Hf2MoWSi8 (C222)

This crystal was built from TiWSi4 (F222; itself made from TiSi2 by substitution) by replacing 50% of the W by Mo in an ordered pattern, then replacing Ti by Hf.

Structure relaxed by PBE in the program VASP. Relaxed separately: the machine-learned potential MACE-MPA-0.

Computing times, on virtual CPUs of a shared server
Method | k-points | One run
PBE (VASP) | 7×6×6 | 4.1 min on 1 CPU
TPSS (VASP) | 7×6×6 | 6 min on 4 CPUs
MACE-MPA-0 | n/a | under 1 s on 1 CPU
One run is the wall time to compute the 12-atom cell from scratch, at fixed geometry with those k-points, plus any analysis of its bands, orbitals and charges, which differs between methods.

The density of states is a broadened average over interpolated bands, and can be 20% or more from the value at the Fermi level itself.

The crystal is orthorhombic (C222). Its primitive cell in extended XYZ format, in Å:
12
Lattice="4.8238 0 0 0 4.2912 -4.3301 0 4.2912 4.3301" pbc="T T T"
Si 2.412 3.007 0
Si 0 7.295 0
Si 2.412 5.575 0
Si 0 1.287 0
Si 1.211 5.146 -2.166
Si 3.613 5.146 2.166
Si 1.211 3.436 2.166
Si 3.613 3.436 -2.166
Hf 3.623 2.146 2.165
Hf 1.201 2.146 -2.165
Mo 2.412 0 0
W 0 4.291 0

Property | Method and value
Formation energy (eV/atom) | PBE gives −0.395, MACE-MPA-0 gives −0.363
Volume per atom (Å³) | PBE gives 14.94, MACE-MPA-0 gives 14.83
Bulk modulus (GPa) | MACE-MPA-0 gives 186
Density of states within 0.4 eV of E_F (states/eV per atom) | PBE gives 0.30

It has no band gap in PBE.

At 0 K, MACE-MPA-0 finds no imaginary vibration in a supercell of 24 atoms.